Relaxed structures: SrAl4

The outermost plane of Al on both faces of a (100) film of SrAl4 was replaced by Ga, In or Sn. The film has 25 atoms in its cell. They relaxed, at the in-plane lattice that an earlier step gave it.

A (100) film of SrAl4, about 11 Å thick, relaxed in PBEsol (VASP):
25
Lattice="11.2123 0 0 0 4.4105 0 0 0 21.8124" pbc="T T F"
Al 1.328 2.205 6.363
Al 9.884 2.205 6.363
Al 2.781 0 6.547
Al 8.431 0 6.547
Sr 5.606 2.205 6.521
Sr 0 0 8.679
Al 4.308 0 8.688
Al 6.904 0 8.688
Al 2.74 2.205 8.667
Al 8.472 2.205 8.667
Al 2.795 0 10.906
Al 8.417 0 10.906
Al 1.298 2.205 10.906
Sr 5.606 2.205 10.906
Al 9.915 2.205 10.906
Sr 0 0 13.134
Al 4.308 0 13.124
Al 6.904 0 13.124
Al 2.74 2.205 13.146
Al 8.472 2.205 13.146
Al 2.781 0 15.265
Al 8.431 0 15.265
Sr 5.606 2.205 15.292
Al 1.328 2.205 15.449
Al 9.884 2.205 15.449

A (100) film of SrAl4, about 11 Å thick, with Ga for the outermost Al, relaxed in PBEsol (VASP):
25
Lattice="11.2123 0 0 0 4.4105 0 0 0 22.1003" pbc="T T F"
Ga 1.299 2.205 6.619
Ga 9.914 2.205 6.619
Ga 2.716 0 6.664
Ga 8.496 0 6.664
Sr 5.606 2.205 6.663
Sr 0 0 8.827
Al 4.294 0 8.788
Al 6.918 0 8.788
Al 2.759 2.205 8.847
Al 8.454 2.205 8.847
Al 2.82 0 11.05
Al 8.393 0 11.05
Al 1.297 2.205 11.05
Sr 5.606 2.205 11.05
Al 9.916 2.205 11.05
Sr 0 0 13.273
Al 4.294 0 13.312
Al 6.918 0 13.312
Al 2.759 2.205 13.253
Al 8.454 2.205 13.253
Ga 2.716 0 15.437
Ga 8.496 0 15.437
Sr 5.606 2.205 15.438
Ga 1.299 2.205 15.481
Ga 9.914 2.205 15.481

A (100) film of SrAl4, about 11 Å thick, with In for the outermost Al, relaxed in PBEsol (VASP):
25
Lattice="11.2123 0 0 0 4.4105 0 0 0 22.1003" pbc="T T F"
In 3.104 0 6.321
In 8.108 0 6.321
In 1.372 2.205 6.384
In 9.84 2.205 6.384
Sr 5.606 2.205 6.663
Sr 0 0 8.809
Al 4.313 0 8.863
Al 6.9 0 8.863
Al 2.792 2.205 8.86
Al 8.42 2.205 8.86
Al 2.787 0 11.05
Al 8.425 0 11.05
Al 1.281 2.205 11.05
Sr 5.606 2.205 11.05
Al 9.932 2.205 11.05
Al 4.313 0 13.237
Al 6.9 0 13.237
Al 2.792 2.205 13.241
Al 8.42 2.205 13.241
Sr 0 0 13.292
Sr 5.606 2.205 15.438
In 1.372 2.205 15.717
In 9.84 2.205 15.717
In 3.104 0 15.779
In 8.108 0 15.779

A (100) film of SrAl4, about 11 Å thick, with Sn for the outermost Al, relaxed in PBEsol (VASP):
25
Lattice="11.2123 0 0 0 4.4105 0 0 0 22.1003" pbc="T T F"
Sn 3.222 0 6.131
Sn 7.99 0 6.131
Sn 1.462 2.205 6.403
Sn 9.75 2.205 6.403
Sr 5.606 2.205 6.747
Sr 0 0 8.776
Al 4.296 0 8.837
Al 6.916 0 8.837
Al 2.805 2.205 8.884
Al 8.407 2.205 8.884
Al 2.786 0 11.05
Al 8.426 0 11.05
Al 1.283 2.205 11.05
Sr 5.606 2.205 11.05
Al 9.929 2.205 11.05
Al 2.805 2.205 13.216
Al 8.407 2.205 13.216
Sr 0 0 13.324
Al 4.296 0 13.264
Al 6.916 0 13.264
Sr 5.606 2.205 15.353
Sn 1.462 2.205 15.697
Sn 9.75 2.205 15.697
Sn 3.222 0 15.969
Sn 7.99 0 15.969
